Relaxed structures: MgCu2

In MgCu2, every Cu atom was replaced by Zn, Ru or Au. Each began in the structure of MgCu2, and the atoms and the lattice relaxed within its symmetry.

MgAu2 (Fd-3m), unstable to distortion according to a learned potential, relaxed in PBEsol (VASP):
{"group": "Fd-3m", "origin": 2, "cell": {"a": 7.676}, "sites": [["Au", "16d", 0, 0, 0.5], ["Mg", "8a", 0.125, 0.125, 0.125]]}

MgZn2 (Fd-3m), held on the lattice of MgCu2, relaxed in PBEsol (VASP):
{"group": "Fd-3m", "origin": 2, "cell": {"a": 6.942}, "sites": [["Mg", "8a", 0.125, 0.125, 0.125], ["Zn", "16d", 0, 0, 0.5]]}
